Orthorhombic Ge5C3 from first principles

The starting structure is that of Ge (Fd-3m), with 3/8 of the Ge replaced by C in one ordered arrangement.

We optimised the atoms and lattice with plane-wave PBE in GPAW, keeping the symmetry. For comparison we relaxed it with LAK (VASP).

Computing times, on virtual CPUs of a shared server
Method | k-points | One run
PBE (GPAW) | 8×5×5 | 2.3 min on 2 CPUs
LAK (VASP) | 8×5×5 | not given
HSE06 (VASP) | 5×3×3 | not given
One run is the wall time to compute the 8-atom cell from scratch, at fixed geometry with those k-points, plus any analysis of its bands, orbitals and charges, which differs between methods.

A machine-learned potential finds that this structure, once disturbed, distorts and gains at least 57 meV per atom. The formation energy's elemental references include diamond-cubic C.

Property | PBE | LAK
Formation energy (eV/atom) | 0.866 | 0.940
Volume per atom (Å³) | 15.31 | 15.69
Highest TO phonon at Γ (cm⁻¹) | 714 | n/a

It has no band gap in PBE. PBEsol in the program VASP has no result, as its relaxation didn't settle in 14 steps. The machine-learned potential PET-OMat-S has no result, as it relaxes the crystal to another structure.

At 0 K, PBE finds it unstable, with imaginary vibration at the zone centre (down to 589i cm⁻¹). In PBE it is unstable against its elements.

The crystal is orthorhombic (Amm2). Its primitive cell in POSCAR format:
Ge5C3
1.0
3.3586 0 0
0 3.5194 5.1798
0 -3.5194 5.1798
C Ge
3 5
Direct
0 0.0178 0.0178
0.5 0.1052 0.1052
0.5 0.6267 0.6267
0 0.6721 0.1128
0.5 0.4726 0.9731
0 0.5198 0.5198
0 0.1128 0.6721
0.5 0.9731 0.4726